Computed properties of LaPt4CuAlGa (P2/m)

This crystal was built from LaPt4CuAl2 (R-3m) by replacing 50% of the Al by Ga in an ordered pattern.

Method
r2SCAN: meta-GGA DFT (VASP), gave the structure
PBEsol: plane-wave DFT (Quantum ESPRESSO), relaxed for itself
PET-OMat-S: machine-learned potential, relaxed for itself

Computing times, on virtual CPUs of a shared Intel Xeon server
Method | k-points | One run
r2SCAN (VASP) | 7×4×4 | not given
r2SCAN (GPAW) | 7×4×4 | 12 min on 8 CPUs
PBEsol (Quantum ESPRESSO) | 7×4×4 | not given
OFR2 (VASP) | 7×4×4 | not given
PET-OMat-S | n/a | under 1 s on 1 CPU
One run is the wall time to compute the 16-atom cell from scratch, at fixed geometry with those k-points, plus any analysis of its bands, orbitals and charges, which differs between methods.

The density of states is a broadened average over interpolated bands, and can be 20% or more from the value at the Fermi level itself.

Structure
The crystal is monoclinic (P2/m). Its primitive cell in extended XYZ format, in Å:
16
Lattice="-2.1251 -3.6807 0 -6.3501 3.6662 -0.0146 2.1016 -1.2133 -8.9305" pbc="T T T"
Al -4.239 2.447 -2.701
Al -0.01 0.006 -6.244
Ga -2.122 -1.229 -2.6
Ga -4.252 0.001 -6.345
Cu -0.012 -2.447 -4.465
Cu -2.124 1.226 -4.473
La 0 0 0
La -4.238 -0.007 -0.007
Pt -4.242 2.449 -5.354
Pt -2.126 -1.226 -5.351
Pt -0.006 0.003 -3.591
Pt -4.247 -0.002 -3.594
Pt -0.033 -2.435 -7.004
Pt -2.113 1.22 -7.007
Pt -6.341 1.207 -1.941
Pt -2.136 1.233 -1.938

Properties
Formation energy (eV/atom): r2SCAN gives −0.885, PBEsol gives −0.780, PET-OMat-S gives −0.808
Volume per atom (Å³): r2SCAN gives 17.40, PBEsol gives 17.01, PET-OMat-S gives 17.73
Bulk modulus (GPa): PET-OMat-S gives 129
Density of states within 0.4 eV of E_F (states/eV per atom): r2SCAN gives 0.39, PBEsol gives 0.42

It has no band gap in r2SCAN.

Stability
At 0 K, PET-OMat-S finds no imaginary vibration in a supercell of 32 atoms.